Relaxed structures: Ga2AsSb

In Ga2AsSb, a fraction x of the Ga atoms was replaced by In. Every composition used one cell of 8 atoms with 4 of these sites, and the atoms and the lattice relaxed.

InGa3As2Sb2 (Fmm2), relaxed in PBEsol (VASP):
{"group": "Fmm2", "cell": {"a": 8.463, "b": 8.494, "c": 11.986}, "sites": [["As", "8c", 0, 0.2383, 0.9958], ["Ga", "4a", 0, 0, 0.1154], ["Ga", "8b", 0.25, 0.25, 0.3833], ["In", "4a", 0, 0, 0.6167], ["Sb", "8d", 0.2381, 0, 0.2548]]}

InGa3As2Sb2 (Fmm2), relaxed in r2SCAN (VASP):
{"group": "Fmm2", "cell": {"a": 8.491, "b": 8.517, "c": 12.017}, "sites": [["As", "8c", 0, 0.238, 0.9958], ["Ga", "4a", 0, 0, 0.1155], ["Ga", "8b", 0.25, 0.25, 0.3833], ["In", "4a", 0, 0, 0.6167], ["Sb", "8d", 0.2382, 0, 0.2548]]}

InGaAsSb (Pmm2), relaxed in PBEsol (VASP):
{"group": "Pmm2", "cell": {"a": 4.284, "b": 4.321, "c": 6.134}, "sites": [["As", "1c", 0.5, 0, 0.517], ["Ga", "1a", 0, 0, 0.7343], ["In", "1d", 0.5, 0.5, 0.2682], ["Sb", "1b", 0, 0.5, 0.9805]]}
